Relaxed structures: Bi4Te3

In Bi4Te3, every Bi atom was replaced by Al, Sc, Nb or In. Each began in the structure of Bi4Te3, and the atoms and the lattice relaxed within its symmetry.

Al4Te3 (R-3m), relaxed in PBEsol (VASP):
{"group": "R-3m", "cell": {"a": 3.997, "c": 36.086}, "sites": [["Al", "6c", 0, 0, 0.1448], ["Al", "6c", 0, 0, 0.2855], ["Te", "3a", 0, 0, 0], ["Te", "6c", 0, 0, 0.4293]]}

Sc4Te3 (R-3m), unstable to distortion according to a learned potential, relaxed in PBEsol (VASP) (doubtful: the result may have an error that comes from the set-up or the analysis):
{"group": "R-3m", "cell": {"a": 3.934, "c": 39.188}, "sites": [["Sc", "6c", 0, 0, 0.1363], ["Sc", "6c", 0, 0, 0.2871], ["Te", "3a", 0, 0, 0], ["Te", "6c", 0, 0, 0.4241]]}

Nb4Te3 (R-3m), held on the lattice of Bi4Te3, relaxed in PBEsol (VASP):
{"group": "R-3m", "cell": {"a": 4.436, "c": 41.594}, "sites": [["Nb", "6c", 0, 0, 0.1567], ["Nb", "6c", 0, 0, 0.3148], ["Te", "3a", 0, 0, 0], ["Te", "6c", 0, 0, 0.3853]]}
